Relaxed structures: TiPS3

In a sheet of TiPS3, every S atom was replaced by O, Se or Te. Each began in the structure of TiPS3, and the atoms and the in-plane lattice relaxed within its symmetry.

A sheet of TiPS3, spin-polarized, relaxed in PBEsol:
10
Lattice="5.8547 0 0 -2.9273 5.0703 0 0 0 16.139" pbc="T T F"
S -0.921 1.69 6.503
S 1.924 3.428 6.503
S -1.003 5.023 6.503
P 2.927 1.69 6.97
Ti 0 0 8.069
Ti 0 3.38 8.069
P 2.927 1.69 9.169
S 0.921 1.69 9.636
S -1.924 3.428 9.636
S 1.003 5.023 9.636

A sheet of TiPO3, spin-polarized, relaxed in PBEsol:
10
Lattice="4.8593 0 0 -2.4297 4.2083 0 0 0 15.6076" pbc="T T F"
O 1.672 0.09 6.41
O 3.945 1.403 6.41
O 1.672 2.715 6.41
P 2.43 1.403 6.75
Ti 0 0 7.804
Ti 0 2.806 7.804
P 2.43 1.403 8.857
O 3.187 0.09 9.198
O 0.914 1.403 9.198
O 3.187 2.715 9.198

A sheet of TiPSe3, spin-polarized, unstable to distortion according to a learned potential, relaxed in PBEsol:
10
Lattice="6.2065 0 0 -3.1033 5.375 0 0 0 16.3545" pbc="T T F"
Se -0.916 1.792 6.528
Se 2.01 3.686 6.528
Se -1.093 5.273 6.528
P 3.103 1.792 7.066
Ti 0 0 8.177
Ti 0 3.583 8.177
P 3.103 1.792 9.289
Se 0.916 1.792 9.827
Se -2.01 3.686 9.827
Se 1.093 5.273 9.827

A sheet of TiPTe3, spin-polarized, unstable to distortion according to a learned potential, relaxed in PBEsol:
10
Lattice="6.7403 0 0 -3.3701 5.8373 0 0 0 16.6507" pbc="T T F"
Te -0.943 1.946 6.565
Te 2.156 4.048 6.565
Te -1.214 5.681 6.565
P 3.37 1.946 7.216
Ti 0 0 8.325
Ti 0 3.892 8.325
P 3.37 1.946 9.435
Te 0.943 1.946 10.086
Te -2.156 4.048 10.086
Te 1.214 5.681 10.086

A sheet of TiPSe3, held on the lattice of TiPS3, spin-polarized, relaxed in PBEsol:
10
Lattice="5.8516 0 0 -2.9258 5.0676 0 0 0 16.139" pbc="T T F"
Se -0.811 1.689 6.311
Se 1.869 3.52 6.311
Se -1.057 4.926 6.311
P 2.926 1.689 6.945
Ti 0 0 8.069
Ti 0 3.378 8.069
P 2.926 1.689 9.194
Se 0.811 1.689 9.828
Se -1.869 3.52 9.828
Se 1.057 4.926 9.828
